In4Ga2AlAsSb6 (Cm)

In4Ga2AlAsSb6 was modelled from Ga6AlAsSb6 (Imm2; itself made from GaSb by substitution) by replacing 66.7% of the Ga by In in an ordered pattern.

We optimised the atoms and lattice with plane-wave r2SCAN in our DFT code, keeping the symmetry. We then ran the hybrid HSE06 (VASP) on the result. For comparison we relaxed it with PBEsol (our DFT code).

Computing times, on virtual CPUs of a shared AMD EPYC server
Method | k-points | One run
r2SCAN (our DFT code) | 5×5×5 | 2.3 min on 2 CPUs
PBEsol (our DFT code) | 5×5×5 | 3.3 min on 1 CPU
HLE17 (VASP) | 5×5×5 | not given
HSE06 (VASP) | 3×3×3 | not given
HISS (our DFT code) | 4×4×4 | 96 s on 6 CPUs
One run is the wall time to compute the 14-atom cell from scratch, at fixed geometry with those k-points, plus any analysis of its bands, orbitals and charges, which differs between methods. Semilocal runs correct the energies, forces and stresses of HISS (our DFT code) for a coarse k-mesh, and a single run's time leaves them out.

Spin-orbit coupling is left out of the properties listed below, though the crystal holds Sb.

The crystal is monoclinic (Cm). Its primitive cell in extended XYZ format, in Å:
14
Lattice="4.4588 0 0 0 -0.0054 6.31 -2.2294 -15.6275 3.1684" pbc="T T T"
Al 2.229 -15.562 9.305
In 0 -8.975 6.348
In 0 -13.548 6.356
In 2.229 -2.087 3.193
In 0 -4.446 6.348
Ga 2.229 -11.187 3.191
Ga 2.229 -6.737 3.183
As 0 -15.629 8.026
Sb 2.229 -8.961 4.65
Sb 0 -11.249 8.013
Sb 2.229 -13.433 4.632
Sb 0 -2.02 1.484
Sb 2.229 -4.523 4.654
Sb 0 -6.703 1.713

Property | r2SCAN | HSE06 | PBEsol
Band gap (eV) | 0.18 | 0.47 | 0.00
Formation energy (eV/atom) | −0.251 | n/a | −0.100
Volume per atom (Å³) | 31.40 | n/a | 30.99
Bulk modulus (GPa) | n/a | n/a | 48

The r2SCAN gap is so narrow that the bands may be crossed or inverted. The hybrid HISS in our DFT code disagrees on the band gap, giving 0.86 eV. mBJ in the program VASP has no result, as it failed a test of convergence.

At 0 K, r2SCAN finds no imaginary vibration at the zone centre. Its r2SCAN energy of mixing from Ga6AlAsSb6 and In6AlAsSb6 in the Imm2 structure is +7 meV/atom.